Relaxed structures: RuIr2NbO8

In RuIr2NbO8, every Ir atom was replaced by Ta or W. Each began in the structure of RuIr2NbO8, and the atoms and the lattice relaxed within its symmetry.

RuIr2NbO8 (Cmmm), unstable to distortion according to a learned potential, relaxed in LDA (VASP):
{"group": "Cmmm", "cell": {"a": 6.422, "b": 6.541, "c": 6.142}, "sites": [["Ir", "4k", 0, 0, 0.254], ["Nb", "2b", 0, 0.5, 0], ["O", "4g", 0.1899, 0, 0], ["O", "4h", 0.1993, 0, 0.5], ["O", "8n", 0, 0.2999, 0.2463], ["Ru", "2c", 0, 0.5, 0.5]]}

RuIr2NbO8 (Cmmm), unstable to distortion according to a learned potential, relaxed in PBE (CP2K):
{"group": "Cmmm", "cell": {"a": 6.516, "b": 6.624, "c": 6.209}, "sites": [["Ir", "4k", 0, 0, 0.2528], ["Nb", "2b", 0, 0.5, 0], ["O", "4g", 0.1912, 0, 0], ["O", "4h", 0.1966, 0, 0.5], ["O", "8n", 0, 0.2998, 0.2421], ["Ru", "2c", 0, 0.5, 0.5]]}

RuTa2NbO8 (Cmmm), unstable to distortion according to a learned potential, relaxed in LDA (VASP):
{"group": "Cmmm", "cell": {"a": 6.829, "b": 6.839, "c": 5.793}, "sites": [["Nb", "2b", 0, 0.5, 0], ["O", "4g", 0.2035, 0, 0], ["O", "4h", 0.2048, 0, 0.5], ["O", "8n", 0, 0.2904, 0.2466], ["Ru", "2c", 0, 0.5, 0.5], ["Ta", "4k", 0, 0, 0.2577]]}

RuTa2NbO8 (Cmmm), unstable to distortion according to a learned potential, relaxed in PBE (CP2K):
{"group": "Cmmm", "cell": {"a": 6.871, "b": 6.879, "c": 5.936}, "sites": [["Nb", "2b", 0, 0.5, 0], ["O", "4i", 0, 0.1999, 0], ["O", "4j", 0, 0.1971, 0.5], ["O", "8o", 0.2097, 0.5, 0.2398], ["Ru", "2c", 0, 0.5, 0.5], ["Ta", "4k", 0, 0, 0.2571]]}

RuW2NbO8 (Cmmm), unstable to distortion according to a learned potential, relaxed in PBEsol (GPAW):
{"group": "Cmmm", "cell": {"a": 6.845, "b": 6.895, "c": 5.576}, "sites": [["Nb", "2b", 0, 0.5, 0], ["O", "4i", 0, 0.204, 0], ["O", "4j", 0, 0.2185, 0.5], ["O", "8o", 0.2155, 0.5, 0.2468], ["Ru", "2c", 0, 0.5, 0.5], ["W", "4k", 0, 0, 0.2729]]}

RuW2NbO8 (Cmmm), unstable to distortion according to a learned potential, relaxed in LDA (VASP):
{"group": "Cmmm", "cell": {"a": 6.846, "b": 6.879, "c": 5.558}, "sites": [["Nb", "2b", 0, 0.5, 0], ["O", "4i", 0, 0.2017, 0], ["O", "4j", 0, 0.2195, 0.5], ["O", "8o", 0.2159, 0.5, 0.2504], ["Ru", "2c", 0, 0.5, 0.5], ["W", "4k", 0, 0, 0.2738]]}

RuW2NbO8 (Cmmm), unstable to distortion according to a learned potential, relaxed in PBE (CP2K):
{"group": "Cmmm", "cell": {"a": 6.884, "b": 6.942, "c": 5.674}, "sites": [["Nb", "2b", 0, 0.5, 0], ["O", "4i", 0, 0.2001, 0], ["O", "4j", 0, 0.2149, 0.5], ["O", "8o", 0.2173, 0.5, 0.2452], ["Ru", "2c", 0, 0.5, 0.5], ["W", "4k", 0, 0, 0.273]]}

RuTa2NbO8 (Cmmm), held on the lattice of RuIr2NbO8, relaxed in PBEsol (GPAW):
{"group": "Cmmm", "cell": {"a": 6.433, "b": 6.555, "c": 6.132}, "sites": [["Nb", "2b", 0, 0.5, 0], ["O", "4g", 0.1961, 0, 0], ["O", "4h", 0.2001, 0, 0.5], ["O", "8n", 0, 0.2988, 0.2413], ["Ru", "2c", 0, 0.5, 0.5], ["Ta", "4k", 0, 0, 0.2607]]}

RuTa2NbO8 (Cmmm), held on the lattice of RuIr2NbO8, relaxed in LDA (VASP):
{"group": "Cmmm", "cell": {"a": 6.422, "b": 6.541, "c": 6.142}, "sites": [["Nb", "2b", 0, 0.5, 0], ["O", "4g", 0.1926, 0, 0], ["O", "4h", 0.1997, 0, 0.5], ["O", "8n", 0, 0.2981, 0.2454], ["Ru", "2c", 0, 0.5, 0.5], ["Ta", "4k", 0, 0, 0.2611]]}

RuTa2NbO8 (Cmmm), held on the lattice of RuIr2NbO8, relaxed in PBE (CP2K):
{"group": "Cmmm", "cell": {"a": 6.517, "b": 6.624, "c": 6.209}, "sites": [["Nb", "2b", 0, 0.5, 0], ["O", "4g", 0.1933, 0, 0], ["O", "4h", 0.1942, 0, 0.5], ["O", "8n", 0, 0.2958, 0.2396], ["Ru", "2c", 0, 0.5, 0.5], ["Ta", "4k", 0, 0, 0.2592]]}
